Relaxed structures: SnGeH

The hydrogen that caps both faces of a (110) film of SnGe was replaced by F or Cl. The film has 12 atoms in its cell. They relaxed, at the in-plane lattice that an earlier step gave it.

A sheet of SnGeH, relaxed in PBE (Quantum ESPRESSO):
12
Lattice="6.2055 0 0 0 4.388 0 0 0 22.449" pbc="T T F"
H 5.635 0 6.545
H 2.236 2.194 6.721
Sn 4.634 0 7.973
Ge 3.132 2.194 7.998
Ge 6.2 0 10.131
Sn 1.543 2.194 10.138
Sn 4.646 0 12.311
Ge 3.098 2.194 12.318
Ge 0.029 0 14.451
Sn 1.532 2.194 14.476
H 5.338 0 15.728
H 2.532 2.194 15.904

A sheet of SnGeH, with F for the outermost H, relaxed in PBE (Quantum ESPRESSO):
12
Lattice="6.2055 0 0 0 4.388 0 0 0 22.5721" pbc="T T F"
F 2.078 2.194 6.523
F 5.936 0 6.585
Sn 4.612 0 8.027
Ge 3.094 2.194 7.962
Ge 6.155 0 10.226
Sn 1.506 2.194 10.154
Ge 3.052 2.194 12.346
Sn 4.609 0 12.418
Sn 1.509 2.194 14.545
Ge 6.197 0 14.61
F 5.18 0 16.049
F 2.833 2.194 15.987

A sheet of SnGeH, with Cl for the outermost H, relaxed in PBE (Quantum ESPRESSO):
12
Lattice="6.2055 0 0 0 4.388 0 0 0 23.3111" pbc="T T F"
Cl 5.434 0 6.03
Cl 1.847 2.194 6.864
Sn 4.743 0 8.287
Ge 3.263 2.194 8.534
Ge 0.181 0 10.433
Sn 1.707 2.194 10.706
Sn 4.81 0 12.605
Ge 3.284 2.194 12.878
Ge 0.16 0 14.777
Sn 1.64 2.194 15.024
Cl 4.95 0 16.447
Cl 2.331 2.194 17.281
